Crystal record: Ni4As3Bi (Imm2)

The starting structure is that of NiAs (P6_3/mmc), with 1/4 of the As replaced by Bi in one ordered arrangement.

We optimised the atoms and lattice with plane-wave PBEsol, keeping the symmetry. For comparison we relaxed it with the machine-learned potential PET-OMat-S.

Computing times, on virtual CPUs of a shared Intel Xeon (Granite Rapids) server
Method | k-points | One run
PBEsol | 10×10×10 | 2.1 min on 4 CPUs
r2SCAN | 10×10×10 | 7.3 min on 1 CPU
PET-OMat-S | n/a | under 1 s on 1 CPU
One run is the wall time to compute the 8-atom cell from scratch, at fixed geometry with those k-points, plus any analysis of its bands, orbitals and charges, which differs between methods.

The density of states is a broadened average over interpolated bands, and can be 20% or more from the value at the Fermi level itself. The properties listed below are for a state with no moment on Ni.

The crystal is orthorhombic (Imm2). Its primitive cell in extended XYZ format, in Å:
8
Lattice="3.6655 0 0 -1.8327 5.5401 2.9566 1.8327 -5.5401 2.9566" pbc="T T T"
Ni 1.833 -1.785 2.585
Ni 1.833 -4.185 3.366
Ni 1.833 4.185 3.366
Ni 1.833 1.785 2.585
As 3.665 -3.189 1.958
As 0 3.189 1.958
As 1.833 0 1.103
Bi 0 0 3.775

Formation energy (eV/atom): PBEsol gives −0.249, PET-OMat-S gives −0.195
Volume per atom (Å³): PBEsol gives 15.01, PET-OMat-S gives 15.71
Bulk modulus (GPa): PET-OMat-S gives 117
Density of states at E_F (states/eV per atom): PBEsol gives 0.43

It has no band gap in PBEsol.

At 0 K, PET-OMat-S finds no imaginary vibration in a supercell of 64 atoms.